Relaxed structures: TaNb9C5

The amount of Si in TaNb9C5 was varied, by putting it in place of one C atom (site 5 of 5) in cells of 45 and 15 atoms. In each cell the atoms and the lattice relaxed.

TaNb9C5 (P3m1), relaxed in HISS:
{"group": "P3m1", "cell": {"a": 3.104, "c": 24.771}, "sites": [["C", "1b", "1/3", "2/3", 0.0002], ["C", "1b", "1/3", "2/3", 0.2002], ["C", "1b", "1/3", "2/3", 0.3995], ["C", "1b", "1/3", "2/3", 0.5999], ["C", "1b", "1/3", "2/3", 0.8], ["Nb", "1a", 0, 0, 0.1504], ["Nb", "1a", 0, 0, 0.55], ["Nb", "1a", 0, 0, 0.7502], ["Nb", "1a", 0, 0, 0.9503], ["Nb", "1c", "2/3", "1/3", 0.05], ["Nb", "1c", "2/3", "1/3", 0.2501], ["Nb", "1c", "2/3", "1/3", 0.4497], ["Nb", "1c", "2/3", "1/3", 0.6497], ["Nb", "1c", "2/3", "1/3", 0.8499], ["Ta", "1a", 0, 0, 0.3498]]}

Si substituting for C (site 5 of 5) in TaNb9C5 (P3m1), 6.67% Si, relaxed in r2SCAN:
{"group": "P31m", "cell": {"a": 5.462, "c": 24.975}, "sites": [["C", "1a", 0, 0, 0.0024], ["C", "1a", 0, 0, 0.2011], ["C", "1a", 0, 0, 0.3984], ["C", "1a", 0, 0, 0.5977], ["C", "2b", "1/3", "2/3", 0.0026], ["C", "2b", "1/3", "2/3", 0.2011], ["C", "2b", "1/3", "2/3", 0.3984], ["C", "2b", "1/3", "2/3", 0.5975], ["C", "2b", "1/3", "2/3", 0.8], ["Nb", "3c", 0, 0.3334, 0.4486], ["Nb", "3c", 0, 0.3334, 0.2509], ["Nb", "3c", 0, 0.3334, 0.6471], ["Nb", "3c", 0, 0.3336, 0.0522], ["Nb", "3c", 0, 0.3589, 0.8537], ["Nb", "3c", 0, 0.6411, 0.7463], ["Nb", "3c", 0, 0.6664, 0.5478], ["Nb", "3c", 0, 0.6666, 0.9529], ["Nb", "3c", 0, 0.6666, 0.1515], ["Si", "1a", 0, 0, 0.8], ["Ta", "3c", 0, 0.6666, 0.3493]]}

Si substituting for C (site 5 of 5) in TaNb9C5 (P3m1), 6.67% Si, relaxed in PBEsol:
{"group": "P31m", "cell": {"a": 5.424, "c": 24.793}, "sites": [["C", "1a", 0, 0, 0.4023], ["C", "1a", 0, 0, 0.6013], ["C", "1a", 0, 0, 0.799], ["C", "1a", 0, 0, 0.9976], ["C", "2b", "1/3", "2/3", 0.2], ["C", "2b", "1/3", "2/3", 0.4024], ["C", "2b", "1/3", "2/3", 0.6014], ["C", "2b", "1/3", "2/3", 0.799], ["C", "2b", "1/3", "2/3", 0.9976], ["Nb", "3c", 0, 0.3332, 0.0471], ["Nb", "3c", 0, 0.3334, 0.8486], ["Nb", "3c", 0, 0.3338, 0.4519], ["Nb", "3c", 0, 0.3607, 0.2537], ["Nb", "3c", 0, 0.6393, 0.1462], ["Nb", "3c", 0, 0.6663, 0.948], ["Nb", "3c", 0, 0.6666, 0.5513], ["Nb", "3c", 0, 0.6666, 0.7494], ["Nb", "3c", 0, 0.6667, 0.3528], ["Si", "1a", 0, 0, 0.2], ["Ta", "3c", 0, 0.3334, 0.6507]]}

Si substituting for C (site 5 of 5) in TaNb9C5 (P3m1), 6.67% Si, relaxed in HSE06:
{"group": "P31m", "cell": {"a": 5.432, "c": 24.876}, "sites": [["C", "1a", 0, 0, 0.4022], ["C", "1a", 0, 0, 0.6012], ["C", "1a", 0, 0, 0.7991], ["C", "1a", 0, 0, 0.9977], ["C", "2b", "1/3", "2/3", 0.2], ["C", "2b", "1/3", "2/3", 0.4024], ["C", "2b", "1/3", "2/3", 0.6012], ["C", "2b", "1/3", "2/3", 0.7991], ["C", "2b", "1/3", "2/3", 0.9975], ["Nb", "3c", 0, 0.3334, 0.8485], ["Nb", "3c", 0, 0.3334, 0.047], ["Nb", "3c", 0, 0.3337, 0.4519], ["Nb", "3c", 0, 0.3595, 0.2535], ["Nb", "3c", 0, 0.6405, 0.1465], ["Nb", "3c", 0, 0.6663, 0.948], ["Nb", "3c", 0, 0.6665, 0.353], ["Nb", "3c", 0, 0.6666, 0.7495], ["Nb", "3c", 0, 0.6666, 0.5514], ["Si", "1a", 0, 0, 0.2], ["Ta", "3c", 0, 0.3334, 0.6506]]}

Si substituting for C (site 5 of 5) in TaNb9C5 (P3m1), 6.67% Si, relaxed in HISS:
{"group": "P31m", "cell": {"a": 5.417, "c": 24.829}, "sites": [["C", "1a", 0, 0, 0.0022], ["C", "1a", 0, 0, 0.201], ["C", "1a", 0, 0, 0.3988], ["C", "1a", 0, 0, 0.5978], ["C", "2b", "1/3", "2/3", 0.0025], ["C", "2b", "1/3", "2/3", 0.201], ["C", "2b", "1/3", "2/3", 0.3988], ["C", "2b", "1/3", "2/3", 0.5976], ["C", "2b", "1/3", "2/3", 0.8], ["Nb", "3c", 0, 0.3333, 0.1515], ["Nb", "3c", 0, 0.3334, 0.953], ["Nb", "3c", 0, 0.3337, 0.5481], ["Nb", "3c", 0, 0.3589, 0.7466], ["Nb", "3c", 0, 0.6411, 0.8534], ["Nb", "3c", 0, 0.6663, 0.0519], ["Nb", "3c", 0, 0.6665, 0.6471], ["Nb", "3c", 0, 0.6666, 0.2505], ["Nb", "3c", 0, 0.6667, 0.4486], ["Si", "1a", 0, 0, 0.8], ["Ta", "3c", 0, 0.3333, 0.3494]]}

Si substituting for C (site 5 of 5) in TaNb9C5 (P3m1), 20% Si, relaxed in r2SCAN:
15
Lattice="3.1512 0 0 -1.5756 2.7291 0 0 0 25.6275" pbc="T T T"
C 0 1.819 0.271
Nb 1.576 0.91 1.514
Nb 0 0 3.976
C 0 1.819 5.22
Nb 1.576 0.91 6.465
Ta 0 0 8.916
C 0 1.819 10.144
Nb 1.576 0.91 11.403
Nb 0 0 13.865
C 0 1.819 15.107
Nb 1.576 0.91 16.36
Nb 0 0 18.722
Si 0 1.819 20.503
Nb 1.576 0.91 22.283
Nb 0 0 24.644

Si substituting for C (site 5 of 5) in TaNb9C5 (P3m1), 20% Si, relaxed in PBEsol:
15
Lattice="3.1199 0 0 -1.5599 2.7019 0 0 0 25.5895" pbc="T T T"
C 0 1.801 0.297
Nb 1.56 0.901 1.53
Nb 0 0 3.983
C 0 1.801 5.218
Nb 1.56 0.901 6.453
Ta 0 0 8.899
C 0 1.801 10.127
Nb 1.56 0.901 11.374
Nb 0 0 13.825
C 0 1.801 15.059
Nb 1.56 0.901 16.3
Nb 0 0 18.645
Si 0 1.801 20.473
Nb 1.56 0.901 22.3
Nb 0 0 24.645

Si substituting for C (site 5 of 5) in TaNb9C5 (P3m1), 20% Si, relaxed in HSE06:
15
Lattice="3.137 0 0 -1.5685 2.7168 0 0 0 25.5087" pbc="T T T"
C 0 1.811 0.263
Nb 1.569 0.906 1.497
Nb 0 0 3.955
C 0 1.811 5.19
Nb 1.569 0.906 6.425
Ta 0 0 8.877
C 0 1.811 10.109
Nb 1.569 0.906 11.353
Nb 0 0 13.811
C 0 1.811 15.043
Nb 1.569 0.906 16.287
Nb 0 0 18.646
Si 0 1.811 20.408
Nb 1.569 0.906 22.169
Nb 0 0 24.528

Si substituting for C (site 5 of 5) in TaNb9C5 (P3m1), 20% Si, relaxed in HISS:
15
Lattice="3.1312 0 0 -1.5656 2.7117 0 0 0 25.4277" pbc="T T T"
C 0 1.808 0.254
Nb 1.566 0.904 1.485
Nb 0 0 3.939
C 0 1.808 5.171
Nb 1.566 0.904 6.405
Ta 0 0 8.851
C 0 1.808 10.079
Nb 1.566 0.904 11.321
Nb 0 0 13.773
C 0 1.808 15.004
Nb 1.566 0.904 16.246
Nb 0 0 18.607
Si 0 1.808 20.342
Nb 1.566 0.904 22.078
Nb 0 0 24.439
